Crystal record: Fe21Pt2C6 (Fm-3m)

The starting structure is that of Co21B6Sn2 (Fm-3m), with Co replaced by Fe, Sn replaced by Pt, and B replaced by C.

VASP relaxed the atoms and the lattice in PBE, with PBE PAW potentials (C, Fe_pv, Pt), a 520 eV cutoff, Gaussian smearing of 0.1 eV and 4×4×4 k-points along the computed cell's own vectors. The spins are collinear and spin–orbit coupling is left out, so no moment has an orbital part. An atom's moment is the part within a sphere round it, so the atoms' moments needn't add up to the cell's. In a test, such moments on V to Ni lay typically 0.2 to 0.4 μB from measured ordered moments.

Computing times, on virtual CPUs of a shared server
Method | k-points | Work | Runs | Total CPU time
PBE (VASP) | 4×4×4 | 1 cell of 29 atoms, relaxed | 2 | 58 min
A total includes any relaxation, mostly from another method's geometry, and further runs for band edges, spin states, other properties or references, whose cells and meshes can differ.

The PBE formation energy is against the pure elements, each relaxed by the same method, and has no fitted corrections. In a test on known compounds, such values lay typically 0.05 eV per atom from measured enthalpies, and over 0.18 in one case of ten.

The crystal is cubic (Fm-3m). Its 29-atom cell in POSCAR format:
Fe21Pt2C6
1.0
0 5.2733 5.2733
5.2733 0 5.2733
5.2733 5.2733 0
C Fe Pt
6 21 2
Direct
0.7237 0.7237 0.2763
0.2763 0.7237 0.2763
0.7237 0.2763 0.2763
0.2763 0.2763 0.7237
0.7237 0.2763 0.7237
0.2763 0.7237 0.7237
0 0 0
0.6132 0.6132 0.1603
0.6132 0.1603 0.6132
0.1603 0.6132 0.6132
0.6132 0.6132 0.6132
0.3868 0.3868 0.8397
0.3868 0.8397 0.3868
0.8397 0.3868 0.3868
0.3868 0.3868 0.3868
0 0 0.3385
0.6615 0 0.3385
0 0.6615 0.3385
0.6615 0.3385 0
0 0.3385 0
0 0.3385 0.6615
0.3385 0.6615 0
0.3385 0 0.6615
0.3385 0 0
0 0 0.6615
0 0.6615 0
0.6615 0 0
0.75 0.75 0.75
0.25 0.25 0.25

Spin moments in μB, in the same order of atoms:
PBE: −0.11 −0.11 −0.11 −0.11 −0.11 −0.11 2.69 1.88 1.88 1.88 1.88 1.88 1.88 1.88 1.88 2.24 2.24 2.24 2.24 2.24 2.24 2.24 2.24 2.24 2.24 2.24 2.24 0.47 0.47

Net spin moment of the 29-atom cell: PBE gives 44.35 μB
Formation energy: PBE gives 0.030 eV/atom
Volume: PBE gives 10.11 Å³ per atom

In PBE the state given has parallel spins, and no gap or one of under 0.1 eV. Its spins started with sizes of 3 μB on Fe. The crystal was relaxed from a start with parallel spins. No other order was tried, so the true one is left open. The relaxation kept the symmetry of the atoms and their starting spins. Any distortions of under 0.02 Å were then averaged out.

As the formation energy is positive, the crystal is unstable against its elements in this method.